Relaxed structures from a DFT study of Ba on Al's site in AlN (P63mc)

They can include metastable forms and reference structures, such as a clean host or a free molecule. Learned potentials proposed many of the starting structures, and made any amorphous part.

A periodic cell (Al77BaN78, charge +3, atomic moments summing to 2.8 μB), relaxed in r2SCAN:
156
Lattice="10.8748 2.6908 4.9791 6.2141 5.3816 -9.9581 -1.5535 8.0724 9.9581" pbc="T T T"
N 6.214 7.178 -7.545
Al 7.864 6.226 -7.311
N 10.858 6.276 -5.551
N 4.64 6.268 -5.47
N 7.785 6.27 -5.46
Al 12.401 7.164 -4.962
Al 4.665 4.464 -4.922
Al 7.766 4.467 -4.912
Al 6.212 7.18 -4.926
Al 9.34 7.185 -4.914
N 12.43 7.178 -3.062
N 15.541 7.195 -3.072
N 10.877 9.871 -3.074
N 13.997 9.863 -3.076
N 4.667 4.482 -3.039
N 7.773 4.478 -3.028
N 6.215 7.179 -3.045
N 9.336 7.177 -3.031
N 7.779 9.86 -3.049
Al 3.113 3.59 -2.492
Al 6.216 3.576 -2.469
Al 4.663 6.284 -2.469
Al 7.767 6.284 -2.472
Al 10.881 6.274 -2.454
Al 13.973 6.27 -2.477
Al 6.218 8.971 -2.467
Al 9.332 8.974 -2.465
Al 12.411 8.971 -2.474
Al 15.437 8.916 -2.34
N 3.083 3.576 -0.577
N 6.203 3.578 -0.576
N 4.657 6.282 -0.572
N 7.76 6.286 -0.583
N 13.999 6.285 -0.591
N 6.215 8.977 -0.57
N 9.338 8.969 -0.578
N 12.439 8.982 -0.586
N 7.817 11.619 -0.59
N 4.665 11.695 -0.575
N 10.893 11.654 -0.586
N 13.993 11.659 -0.574
N 10.887 6.276 -0.539
Al 3.265 1.812 0.036
Al 4.668 4.495 0.006
Al 7.745 4.498 -0.022
Al 10.883 4.482 0.014
Al 1.644 4.611 0.033
Al 3.134 7.213 0.015
Al 6.211 7.181 0.011
Al 9.308 7.183 -0.019
Al 12.457 7.194 -0.014
Al 7.785 9.833 0.013
Al 4.668 9.865 0.014
Al 10.882 9.869 0.01
Al 6.281 12.421 0.04
Al 9.354 12.542 0.01
Al 12.433 12.551 0.01
Al 13.964 9.884 0.053
N 3.093 1.788 1.912
N 1.537 4.476 1.907
N 4.634 4.482 1.901
N 7.725 4.502 1.872
N 3.11 7.181 1.906
N 6.205 7.183 1.912
N 9.289 7.201 1.874
N 12.464 7.204 1.877
N 4.662 9.888 1.909
N 7.758 9.88 1.906
N 10.874 9.868 1.909
N 13.986 9.882 1.933
N 12.424 12.548 1.907
N 6.212 12.579 1.914
N 9.319 12.56 1.908
N 15.532 12.561 1.94
N 10.877 4.485 2.009
Al 9.244 3.548 2.336
Al 10.876 6.368 2.338
Al 3.101 3.588 2.519
Al 6.185 3.587 2.479
Al 1.565 6.298 2.503
Al 4.658 6.28 2.494
Al 7.755 6.288 2.472
Al 3.116 8.973 2.496
Al 6.211 8.977 2.497
Al 9.312 8.993 2.482
Al 12.435 8.995 2.493
Al 4.663 11.664 2.525
Al 7.781 11.657 2.514
Al 10.872 11.66 2.501
Al 13.977 11.67 2.516
Al 9.337 14.341 2.514
Al 12.417 14.33 2.485
N 8.923 3.363 4.234
N 10.873 6.738 4.235
N 3.085 3.578 4.407
N 6.145 3.572 4.383
N 1.569 6.269 4.391
N 4.663 6.275 4.393
N 7.783 6.269 4.392
N 3.122 8.968 4.387
N 6.22 8.973 4.396
N 9.299 9.034 4.387
N 12.444 9.038 4.394
N 4.664 11.67 4.414
N 7.756 11.681 4.407
N 10.856 11.668 4.401
N 13.983 11.688 4.412
N 12.381 14.309 4.391
N -0.004 3.615 4.487
Al 1.568 4.497 5.032
Al 4.618 4.494 4.993
Al 7.61 4.507 5.007
Ba 10.876 4.486 4.996
Al 3.115 7.18 4.982
Al 6.198 7.186 4.981
Al 9.223 7.298 5.006
Al 1.583 9.873 4.956
Al 4.666 9.866 4.986
Al 7.741 9.903 4.998
Al 10.869 9.894 4.995
Al 12.406 12.526 5.002
Al 9.312 12.561 5.01
Al 13.923 15.111 5.012
N 1.594 9.883 6.849
N 0.01 7.136 6.852
N 3.115 7.176 6.881
N 6.228 7.169 6.878
N 9.332 7.165 6.88
N 4.677 9.866 6.88
N 7.772 9.872 6.896
N 10.878 9.867 6.895
N 9.323 12.557 6.913
N 12.427 12.556 6.899
Al 0.08 8.926 7.319
Al 1.576 6.266 7.468
Al 4.668 6.281 7.476
Al 7.765 6.282 7.496
Al 3.137 8.966 7.457
Al 6.219 8.964 7.47
Al 9.32 8.984 7.478
Al 7.774 11.661 7.504
Al 10.875 11.661 7.494
Al 10.871 6.393 7.617
N 0.4 8.744 9.216
N 3.173 8.953 9.362
N 6.229 8.957 9.365
N 9.329 8.956 9.365
N 7.773 11.66 9.42
N 10.881 11.656 9.41
Al 7.775 9.841 9.94
Al 10.885 9.838 9.94
Al 9.3 7.187 10.014
Al 4.706 9.865 9.967
N 7.765 9.828 11.833
N 4.659 9.865 11.865
Al 9.326 8.969 12.447

A periodic cell (Al77BaN78, atomic moments summing to 0.7 μB), relaxed in r2SCAN:
156
Lattice="10.8748 2.6908 4.9791 6.2141 5.3816 -9.9581 -1.5535 8.0724 9.9581" pbc="T T T"
N 6.224 7.19 -7.482
Al 7.817 6.268 -7.319
N 10.863 6.273 -5.554
N 4.596 6.25 -5.446
N 7.823 6.25 -5.444
Al 6.214 7.192 -5.061
Al 12.4 7.164 -4.971
Al 4.649 4.466 -4.919
Al 7.768 4.474 -4.919
Al 9.338 7.184 -4.925
N 6.212 7.187 -3.104
N 12.428 7.181 -3.069
N 15.533 7.205 -3.076
N 10.874 9.877 -3.07
N 13.996 9.859 -3.078
N 4.663 4.478 -3.037
N 7.768 4.473 -3.029
N 9.341 7.187 -3.038
N 7.783 9.876 -3.043
Al 3.102 3.589 -2.472
Al 6.21 3.579 -2.466
Al 4.669 6.292 -2.497
Al 7.757 6.295 -2.51
Al 10.879 6.277 -2.461
Al 13.977 6.282 -2.478
Al 6.215 8.969 -2.498
Al 9.327 8.978 -2.46
Al 12.419 8.974 -2.473
Al 15.492 8.954 -2.322
N 3.097 3.589 -0.57
N 6.206 3.585 -0.577
N 4.669 6.288 -0.587
N 7.761 6.296 -0.608
N 10.885 6.273 -0.561
N 13.986 6.28 -0.594
N 6.214 8.975 -0.586
N 9.336 8.962 -0.574
N 12.423 8.981 -0.584
N 7.816 11.602 -0.572
N 4.661 11.702 -0.573
N 10.886 11.654 -0.579
N 13.987 11.66 -0.574
Al 3.188 1.778 0.008
Al 4.652 4.494 0.001
Al 7.742 4.51 -0.034
Al 10.884 4.489 0.042
Al 3.136 7.207 0.012
Al 6.214 7.184 0.001
Al 9.316 7.175 -0.011
Al 12.444 7.188 -0.001
Al 7.782 9.838 0.013
Al 4.675 9.884 0.006
Al 10.873 9.866 0.02
Al 6.297 12.518 0.009
Al 9.337 12.557 0.009
Al 12.429 12.554 0.01
Al 13.952 9.879 0.06
N 3.104 1.794 1.921
N 1.54 4.493 1.916
N 4.635 4.495 1.902
N 7.711 4.512 1.851
N 3.115 7.191 1.91
N 6.205 7.188 1.907
N 9.291 7.192 1.873
N 12.459 7.199 1.876
N 4.662 9.892 1.908
N 7.759 9.874 1.911
N 10.87 9.862 1.918
N 13.971 9.886 1.941
N 12.417 12.546 1.908
N 6.215 12.584 1.917
N 9.319 12.56 1.914
N 15.519 12.571 1.943
N 10.859 4.479 1.98
Al 9.23 3.548 2.336
Al 3.088 3.591 2.502
Al 6.18 3.595 2.48
Al 1.562 6.292 2.497
Al 4.656 6.286 2.496
Al 7.761 6.288 2.477
Al 10.878 6.36 2.458
Al 3.114 8.981 2.495
Al 6.21 8.981 2.498
Al 9.31 8.977 2.503
Al 12.429 8.978 2.521
Al 4.667 11.683 2.509
Al 7.765 11.664 2.507
Al 10.866 11.655 2.504
Al 13.974 11.672 2.521
Al 12.416 14.332 2.491
Al 9.322 14.352 2.505
N 8.806 3.302 4.177
N 10.882 6.649 4.271
N 3.07 3.588 4.407
N 6.105 3.576 4.385
N 1.57 6.294 4.395
N 4.658 6.286 4.399
N 7.777 6.269 4.393
N 3.114 8.979 4.388
N 6.207 8.976 4.4
N 9.277 9.039 4.401
N 12.463 9.046 4.413
N 4.656 11.675 4.411
N 7.751 11.673 4.406
N 10.852 11.654 4.402
N 13.989 11.691 4.417
N 12.364 14.278 4.392
N -0.01 3.674 4.505
Ba 10.698 4.385 5.024
Al 1.554 4.516 5.031
Al 4.598 4.498 4.994
Al 7.594 4.493 4.994
Al 3.11 7.195 4.991
Al 6.211 7.185 4.984
Al 9.31 7.266 4.976
Al 12.443 7.257 4.986
Al 1.564 9.874 4.971
Al 4.656 9.874 4.989
Al 7.744 9.896 4.999
Al 10.868 9.87 4.988
Al 12.401 12.513 5.002
Al 9.307 12.556 4.997
Al 13.901 15.113 4.998
N 0.004 7.149 6.857
N 3.111 7.185 6.892
N 6.224 7.171 6.883
N 9.331 7.17 6.884
N 1.584 9.887 6.85
N 4.669 9.867 6.882
N 7.765 9.874 6.9
N 10.875 9.872 6.892
N 9.318 12.559 6.9
N 12.424 12.559 6.897
Al 0.071 8.94 7.44
Al 1.563 6.282 7.494
Al 4.663 6.286 7.483
Al 7.779 6.282 7.484
Al 3.117 8.978 7.487
Al 6.214 8.968 7.473
Al 9.322 8.972 7.471
Al 7.771 11.664 7.502
Al 10.869 11.661 7.489
Al 10.879 6.341 7.612
N 0.327 8.803 9.253
N 3.189 8.969 9.383
N 6.228 8.962 9.366
N 9.325 8.973 9.361
N 7.77 11.669 9.41
N 10.873 11.663 9.392
Al 7.775 9.85 9.934
Al 9.301 7.202 10.012
Al 4.697 9.87 9.973
Al 10.88 9.857 9.953
N 7.758 9.821 11.817
N 4.664 9.871 11.874
Al 9.323 8.982 12.453

A periodic cell (Al77BaN78, charge +2, atomic moments summing to 0.7 μB), relaxed in r2SCAN:
156
Lattice="10.8748 2.6908 4.9791 6.2141 5.3816 -9.9581 -1.5535 8.0724 9.9581" pbc="T T T"
N 6.214 7.177 -7.557
Al 7.86 6.228 -7.325
N 10.858 6.272 -5.551
N 4.641 6.265 -5.479
N 7.785 6.27 -5.468
Al 12.408 7.16 -4.966
Al 4.663 4.463 -4.927
Al 7.765 4.468 -4.916
Al 6.211 7.179 -4.935
Al 9.34 7.183 -4.92
N 12.43 7.174 -3.062
N 15.537 7.184 -3.072
N 7.779 9.857 -3.051
N 10.874 9.869 -3.07
N 13.993 9.859 -3.076
N 4.67 4.481 -3.042
N 7.773 4.477 -3.031
N 6.218 7.177 -3.05
N 9.337 7.174 -3.035
Al 3.114 3.59 -2.486
Al 6.218 3.576 -2.466
Al 4.666 6.283 -2.469
Al 7.769 6.282 -2.471
Al 10.883 6.27 -2.455
Al 13.975 6.265 -2.479
Al 6.218 8.968 -2.468
Al 9.332 8.969 -2.463
Al 12.414 8.968 -2.477
Al 15.441 8.913 -2.357
N 3.091 3.581 -0.575
N 6.209 3.578 -0.574
N 4.666 6.281 -0.571
N 7.766 6.283 -0.582
N 13.997 6.281 -0.591
N 6.219 8.972 -0.569
N 9.34 8.961 -0.576
N 12.438 8.977 -0.586
N 7.819 11.608 -0.587
N 4.665 11.687 -0.574
N 10.893 11.65 -0.583
N 13.993 11.656 -0.578
N 10.888 6.271 -0.544
Al 3.259 1.811 0.032
Al 4.667 4.494 0.009
Al 7.752 4.495 -0.011
Al 10.879 4.483 0.035
Al 1.613 4.606 0.015
Al 3.141 7.213 0.019
Al 6.218 7.177 0.015
Al 9.315 7.176 -0.007
Al 12.454 7.188 -0.008
Al 7.789 9.828 0.017
Al 4.67 9.867 0.016
Al 10.884 9.863 0.014
Al 13.965 9.88 0.048
Al 6.281 12.426 0.035
Al 9.352 12.541 0.011
Al 12.435 12.549 0.011
N 3.099 1.787 1.912
N 1.544 4.483 1.907
N 4.64 4.481 1.904
N 7.729 4.498 1.878
N 3.118 7.181 1.913
N 6.211 7.179 1.916
N 9.294 7.196 1.881
N 12.468 7.202 1.878
N 4.666 9.883 1.912
N 7.762 9.875 1.91
N 10.877 9.862 1.913
N 13.989 9.879 1.929
N 12.426 12.542 1.907
N 6.215 12.573 1.914
N 9.321 12.557 1.91
N 15.535 12.557 1.935
N 10.877 4.483 2.015
Al 9.238 3.536 2.386
Al 10.883 6.377 2.401
Al 3.1 3.59 2.513
Al 6.19 3.584 2.491
Al 1.568 6.295 2.501
Al 4.663 6.277 2.5
Al 7.763 6.282 2.485
Al 3.118 8.971 2.5
Al 6.215 8.972 2.502
Al 9.315 8.986 2.498
Al 12.439 8.99 2.506
Al 4.661 11.662 2.519
Al 7.781 11.653 2.515
Al 10.874 11.654 2.505
Al 13.98 11.666 2.517
Al 9.338 14.34 2.515
Al 12.421 14.325 2.498
N 8.935 3.35 4.25
N 10.89 6.715 4.257
N 3.083 3.578 4.406
N 6.133 3.571 4.391
N 1.57 6.271 4.393
N 4.666 6.275 4.398
N 7.788 6.265 4.398
N 3.121 8.967 4.392
N 6.218 8.97 4.401
N 9.287 9.041 4.397
N 12.465 9.053 4.403
N 4.664 11.667 4.413
N 7.754 11.68 4.408
N 10.855 11.657 4.402
N 13.991 11.686 4.413
N 12.374 14.281 4.398
N -0.004 3.613 4.476
Ba 10.868 4.479 4.95
Al 1.566 4.495 5.026
Al 4.619 4.49 4.995
Al 7.635 4.479 4.992
Al 3.118 7.179 4.985
Al 6.212 7.178 4.984
Al 9.268 7.285 4.987
Al 1.58 9.871 4.961
Al 4.667 9.864 4.988
Al 7.743 9.9 5.001
Al 10.871 9.881 4.992
Al 12.406 12.516 5.004
Al 9.315 12.555 5.008
Al 13.909 15.128 4.997
N 0.011 7.133 6.854
N 3.115 7.174 6.885
N 6.227 7.168 6.882
N 9.331 7.167 6.879
N 1.595 9.881 6.852
N 4.677 9.865 6.882
N 7.77 9.873 6.9
N 10.879 9.864 6.897
N 12.427 12.546 6.904
N 9.324 12.554 6.911
Al 0.079 8.925 7.333
Al 1.575 6.263 7.473
Al 4.67 6.278 7.479
Al 7.77 6.277 7.486
Al 3.136 8.965 7.463
Al 6.22 8.963 7.473
Al 9.32 8.978 7.474
Al 7.775 11.66 7.506
Al 10.873 11.655 7.497
Al 10.874 6.389 7.598
N 0.413 8.735 9.221
N 3.18 8.953 9.367
N 6.231 8.956 9.367
N 9.329 8.955 9.364
N 7.775 11.659 9.418
N 10.877 11.656 9.413
Al 7.778 9.842 9.946
Al 10.884 9.838 9.942
Al 9.302 7.184 10.007
Al 4.709 9.864 9.973
N 7.767 9.82 11.833
N 4.664 9.862 11.87
Al 9.325 8.965 12.451

A periodic cell (Al31BaN32, charge +3, net moment 4 μB), relaxed in HSE06:
64
Lattice="7.7677 2.6908 -4.9791 -1.5535 8.0724 -4.9791 7.7677 2.6908 4.9791" pbc="T T T"
N 4.668 9.905 -8.067
N 7.769 9.886 -8.059
Al 6.208 8.991 -7.474
N 7.757 6.715 -5.725
N 0.396 8.739 -5.729
N 4.691 6.26 -5.566
N 3.173 8.951 -5.59
N 6.212 9.022 -5.589
N 9.333 9.009 -5.591
N 10.845 11.629 -5.591
Ba 7.781 4.476 -4.966
Al 3.121 7.166 -4.992
Al 9.402 7.282 -4.958
Al 7.774 9.84 -4.968
Al 4.676 9.857 -4.965
Al 10.87 9.868 -4.975
Al 12.375 12.433 -4.958
Al 6.118 7.29 -4.949
N 1.582 4.505 -3.097
N 4.673 4.484 -3.071
N 10.858 4.472 -3.08
N 9.29 7.149 -3.088
N 3.112 7.171 -3.107
N 6.22 7.163 -3.071
N 12.372 7.195 -3.101
N 4.656 9.83 -3.097
N 7.771 9.819 -3.096
N 10.869 9.869 -3.083
N 13.935 9.904 -3.101
N 7.766 4.484 -2.566
Al 3.098 3.584 -2.488
Al 1.579 6.286 -2.5
Al 4.649 6.284 -2.489
Al 10.852 6.271 -2.495
Al 3.113 8.942 -2.5
Al 6.212 8.977 -2.488
Al 9.335 8.961 -2.5
Al 12.416 8.975 -2.494
Al 10.888 11.651 -2.5
Al 6.111 3.54 -2.342
Al 9.419 3.53 -2.339
Al 7.756 6.39 -2.342
N 13.597 6.068 -0.746
N 3.081 3.571 -0.587
N 4.642 6.288 -0.604
N 10.827 6.252 -0.611
N 9.369 8.92 -0.611
N 6.215 8.999 -0.587
N 6.182 3.595 -0.475
N 9.321 3.587 -0.473
N 7.744 6.3 -0.476
Al 3.263 1.809 0.024
Al 4.617 4.523 0.008
Al 7.755 4.491 0.047
Al 10.9 4.49 0.011
Al 6.158 7.192 0.008
Al 9.335 7.165 0.014
Al 12.279 7.199 0.03
Al 7.832 9.721 0.024
N 10.917 4.504 1.882
N 7.761 4.488 2.026
Al 9.391 3.546 2.329
Al 6.134 3.556 2.335
Al 7.754 6.363 2.335

A periodic cell (Al31BaN32, charge +2, net moment 3 μB), relaxed in HSE06:
64
Lattice="7.7677 2.6908 -4.9791 -1.5535 8.0724 -4.9791 7.7677 2.6908 4.9791" pbc="T T T"
N 4.669 9.911 -8.065
N 7.772 9.892 -8.057
Al 6.214 8.987 -7.46
N 7.764 6.571 -5.666
N 0.423 8.732 -5.749
N 4.687 6.274 -5.563
N 3.165 8.966 -5.588
N 6.198 9.031 -5.583
N 9.348 9.019 -5.583
N 10.843 11.622 -5.592
Al 3.127 7.176 -4.991
Al 9.311 7.248 -4.999
Al 6.213 7.255 -4.992
Al 7.776 9.829 -4.978
Al 4.679 9.858 -4.965
Al 10.869 9.861 -4.974
Al 12.37 12.426 -4.959
Ba 7.757 4.342 -4.942
N 1.576 4.501 -3.097
N 4.674 4.489 -3.075
N 10.858 4.48 -3.079
N 3.108 7.173 -3.105
N 6.217 7.184 -3.076
N 9.3 7.172 -3.09
N 12.371 7.207 -3.104
N 4.651 9.835 -3.099
N 7.773 9.826 -3.103
N 10.878 9.88 -3.078
N 13.947 9.904 -3.098
N 7.768 4.497 -2.551
Al 3.093 3.592 -2.484
Al -0.01 3.676 -2.507
Al 1.577 6.277 -2.485
Al 4.66 6.298 -2.5
Al 10.845 6.289 -2.504
Al 3.113 8.945 -2.502
Al 6.212 8.982 -2.498
Al 9.34 8.966 -2.506
Al 12.426 8.985 -2.486
Al 10.886 11.66 -2.496
Al 7.759 6.404 -2.379
Al 6.11 3.55 -2.333
Al 9.418 3.538 -2.335
N 13.549 6.037 -0.77
N 3.085 3.588 -0.588
N 4.651 6.3 -0.608
N 10.824 6.261 -0.614
N 9.375 8.919 -0.61
N 6.218 9.005 -0.587
N 6.173 3.604 -0.47
N 9.327 3.588 -0.47
N 7.745 6.306 -0.507
Al 3.253 1.831 0.02
Al 4.604 4.536 0.005
Al 7.754 4.505 0.049
Al 10.903 4.497 0.004
Al 6.174 7.191 0.014
Al 9.324 7.161 0.02
Al 12.278 7.214 0.022
Al 7.841 9.723 0.024
N 10.918 4.512 1.873
N 7.759 4.483 2.001
Al 6.133 3.564 2.324
Al 9.385 3.556 2.316

A periodic cell (Al31BaN32, charge +1), relaxed in HSE06:
64
Lattice="7.7677 2.6908 -4.9791 -1.5535 8.0724 -4.9791 7.7677 2.6908 4.9791" pbc="T T T"
N 4.668 9.916 -8.062
N 7.783 9.893 -8.044
Al 3.111 8.985 -7.452
Al 6.227 9.003 -7.465
N 4.698 6.252 -5.552
N 7.809 6.568 -5.63
N 3.168 8.969 -5.572
N 6.22 9.019 -5.579
N 9.342 9.007 -5.563
N 10.815 11.594 -5.58
Ba 7.426 4.342 -5.018
Al 0.066 7.162 -4.964
Al 3.123 7.184 -4.983
Al 9.365 7.238 -4.956
Al 6.206 7.26 -4.96
Al 10.87 9.845 -4.954
Al 4.679 9.855 -4.976
Al 7.783 9.857 -4.952
Al 12.341 12.41 -4.959
N 1.582 4.508 -3.077
N 4.686 4.484 -3.079
N 10.893 4.49 -3.063
N 3.119 7.167 -3.094
N 6.23 7.184 -3.064
N 9.314 7.196 -3.065
N 12.365 7.216 -3.107
N 4.663 9.815 -3.109
N 7.773 9.853 -3.068
N 10.883 9.887 -3.059
N 13.958 9.906 -3.07
N 7.817 4.53 -2.697
Al 3.107 3.592 -2.471
Al 0.007 3.656 -2.526
Al 1.572 6.291 -2.475
Al 4.671 6.294 -2.493
Al 10.845 6.281 -2.49
Al 3.11 8.946 -2.496
Al 6.223 8.984 -2.477
Al 9.334 8.985 -2.472
Al 12.429 8.986 -2.478
Al 6.188 3.589 -2.356
Al 9.385 3.584 -2.385
Al 7.782 6.355 -2.381
N 13.449 5.971 -0.81
N 1.801 0.812 -0.655
N 3.114 3.597 -0.582
N 10.761 6.25 -0.597
N 4.662 6.304 -0.596
N 6.209 9.02 -0.57
N 9.358 8.95 -0.582
N 6.195 3.603 -0.485
N 9.329 3.576 -0.497
N 7.737 6.331 -0.494
Al 3.182 1.8 0.012
Al 4.627 4.528 0.001
Al 7.775 4.51 0.014
Al 10.87 4.479 0.019
Al 6.187 7.21 0.028
Al 9.293 7.194 0.032
Al 12.23 7.176 0.018
N 10.905 4.513 1.893
N 7.734 4.486 1.993
Al 6.107 3.539 2.305
Al 9.372 3.581 2.463

A periodic cell (Al31BaN32, net moment 1 μB), relaxed in HSE06:
64
Lattice="7.7677 2.6908 -4.9791 -1.5535 8.0724 -4.9791 7.7677 2.6908 4.9791" pbc="T T T"
N 4.661 9.916 -8.057
N 7.78 9.888 -8.051
Al 6.22 9.006 -7.46
Al 3.111 8.979 -7.448
N 7.76 6.654 -5.711
N 4.689 6.269 -5.551
N 3.178 8.963 -5.568
N 9.357 9.02 -5.568
N 6.201 9.056 -5.575
N 10.848 11.614 -5.577
Al 0.086 7.141 -4.987
Al 3.119 7.182 -4.984
Al 9.314 7.243 -4.991
Al 6.212 7.28 -4.988
Al 7.787 9.849 -4.956
Al 4.665 9.861 -4.954
Al 10.873 9.86 -4.959
Al 12.37 12.438 -4.953
Ba 7.595 4.401 -4.941
N 1.59 4.511 -3.084
N 4.676 4.486 -3.07
N 10.867 4.476 -3.072
N 3.114 7.175 -3.093
N 6.224 7.18 -3.071
N 9.29 7.169 -3.081
N 12.355 7.215 -3.095
N 4.655 9.824 -3.089
N 7.769 9.824 -3.084
N 10.871 9.882 -3.062
N 13.928 9.916 -3.085
Al 3.099 3.589 -2.468
N 7.768 4.493 -2.496
Al 1.567 6.288 -2.476
Al 4.667 6.294 -2.496
Al 10.834 6.273 -2.502
Al 3.101 8.954 -2.493
Al 6.218 8.978 -2.479
Al 9.325 8.963 -2.479
Al 12.42 8.987 -2.475
Al 7.761 6.329 -2.352
Al 6.174 3.584 -2.317
Al 9.359 3.575 -2.347
N 13.483 6.01 -0.808
N 1.871 0.726 -0.729
N 3.082 3.585 -0.578
N 4.656 6.299 -0.599
N 10.794 6.252 -0.606
N 9.381 8.918 -0.59
N 6.213 9.014 -0.575
N 9.372 3.564 -0.466
N 7.738 6.361 -0.471
N 6.133 3.585 -0.442
Al 7.766 4.502 -0.086
Al 3.172 1.768 -0.011
Al 4.593 4.522 0.015
Al 10.894 4.483 0.025
Al 6.178 7.214 0.028
Al 9.311 7.18 0.034
Al 12.256 7.197 0.025
N 7.752 4.492 1.946
N 10.918 4.516 1.89
Al 6.14 3.569 2.289
Al 9.378 3.562 2.434
Al 7.759 6.357 2.434

A periodic cell (Al31BaN32, charge -1), relaxed in HSE06:
64
Lattice="7.7677 2.6908 -4.9791 -1.5535 8.0724 -4.9791 7.7677 2.6908 4.9791" pbc="T T T"
N 4.663 9.908 -8.075
N 7.779 9.886 -8.065
Al 3.121 8.973 -7.463
Al 6.212 9.001 -7.476
N 7.751 6.691 -5.754
N 4.681 6.266 -5.558
N 3.196 8.949 -5.577
N 9.369 9.014 -5.577
N 6.196 9.061 -5.588
N 10.859 11.594 -5.577
Al 3.122 7.166 -4.993
Al 9.311 7.243 -5.012
Al 6.202 7.272 -5.012
Al 7.791 9.828 -4.965
Al 10.884 9.86 -4.967
Al 12.364 12.53 -5.012
Ba 7.772 4.48 -4.851
Al 4.667 9.866 -4.945
N 1.594 4.507 -3.09
N 4.676 4.478 -3.086
N 10.863 4.464 -3.086
N 3.112 7.172 -3.099
N 6.226 7.164 -3.086
N 9.285 7.151 -3.096
N 12.356 7.209 -3.097
N 4.662 9.818 -3.09
N 7.769 9.802 -3.102
N 10.867 9.87 -3.069
N 13.916 9.911 -3.097
Al 3.107 3.586 -2.487
Al 1.567 6.28 -2.485
Al 4.665 6.275 -2.513
Al 10.845 6.264 -2.497
Al 3.112 8.955 -2.485
Al 6.215 8.968 -2.487
Al 9.324 8.954 -2.484
Al 12.418 8.975 -2.476
N 7.767 4.484 -2.378
Al 6.159 3.567 -2.331
Al 9.373 3.557 -2.325
Al 7.757 6.335 -2.331
N 1.923 0.682 -0.782
N 13.615 6.085 -0.776
N 3.074 3.57 -0.588
N 10.785 6.247 -0.609
N 4.655 6.28 -0.613
N 9.382 8.901 -0.598
N 6.212 9.005 -0.588
N 9.396 3.543 -0.455
N 6.108 3.567 -0.46
N 7.732 6.379 -0.461
Al 7.757 4.49 -0.157
Al 3.191 1.746 -0.034
Al 4.595 4.506 0.021
Al 10.918 4.482 0.014
Al 12.338 7.136 -0.033
Al 6.163 7.22 0.021
Al 9.324 7.168 0.034
Al 7.85 9.816 -0.033
N 7.761 4.488 1.911
N 10.93 4.514 1.877
Al 6.152 3.568 2.405
Al 9.375 3.556 2.397
Al 7.753 6.341 2.406

A periodic cell (Al31BaN32, net moment 1 μB), relaxed in HSE06:
64
Lattice="7.7677 2.6908 -4.9791 -1.5535 8.0724 -4.9791 7.7677 2.6908 4.9791" pbc="T T T"
N 4.672 9.914 -8.064
N 7.789 9.886 -8.06
Al 3.121 8.977 -7.452
Al 6.231 9.001 -7.466
N 7.77 6.634 -5.714
N 4.699 6.267 -5.556
N 3.187 8.958 -5.572
N 9.37 9.012 -5.572
N 6.208 9.053 -5.581
N 10.858 11.612 -5.583
Al 3.128 7.177 -4.989
Al 9.323 7.236 -5
Al 6.223 7.275 -4.997
Al 7.797 9.838 -4.96
Al 4.674 9.857 -4.954
Al 10.884 9.858 -4.965
Al 12.381 12.437 -4.964
Ba 7.639 4.414 -4.921
N 1.602 4.504 -3.09
N 4.691 4.48 -3.078
N 10.875 4.471 -3.08
N 3.122 7.169 -3.096
N 6.234 7.172 -3.079
N 9.301 7.167 -3.089
N 12.365 7.213 -3.094
N 4.665 9.819 -3.089
N 7.779 9.821 -3.091
N 10.881 9.88 -3.069
N 13.939 9.911 -3.09
Al 3.111 3.586 -2.474
N 7.778 4.491 -2.465
Al 1.575 6.28 -2.481
Al 4.676 6.288 -2.501
Al 10.843 6.267 -2.508
Al 3.111 8.949 -2.499
Al 6.229 8.972 -2.487
Al 9.336 8.963 -2.484
Al 12.43 8.986 -2.48
Al 7.772 6.336 -2.354
Al 6.176 3.574 -2.315
Al 9.376 3.565 -2.348
N 13.505 6.014 -0.812
N 1.872 0.728 -0.736
N 3.094 3.583 -0.583
N 10.807 6.243 -0.612
N 4.667 6.293 -0.604
N 9.391 8.913 -0.596
N 6.226 9.012 -0.583
N 9.388 3.551 -0.47
N 7.75 6.369 -0.476
N 6.135 3.577 -0.444
Al 7.775 4.498 -0.142
Al 3.18 1.764 -0.02
Al 4.603 4.519 0.016
Al 10.903 4.476 0.022
Al 6.188 7.213 0.024
Al 9.326 7.176 0.031
Al 12.269 7.191 0.015
Al 7.866 9.83 -0.019
N 7.763 4.49 1.933
N 10.93 4.515 1.884
Al 6.157 3.569 2.286
Al 9.383 3.563 2.423
Al 7.77 6.347 2.426
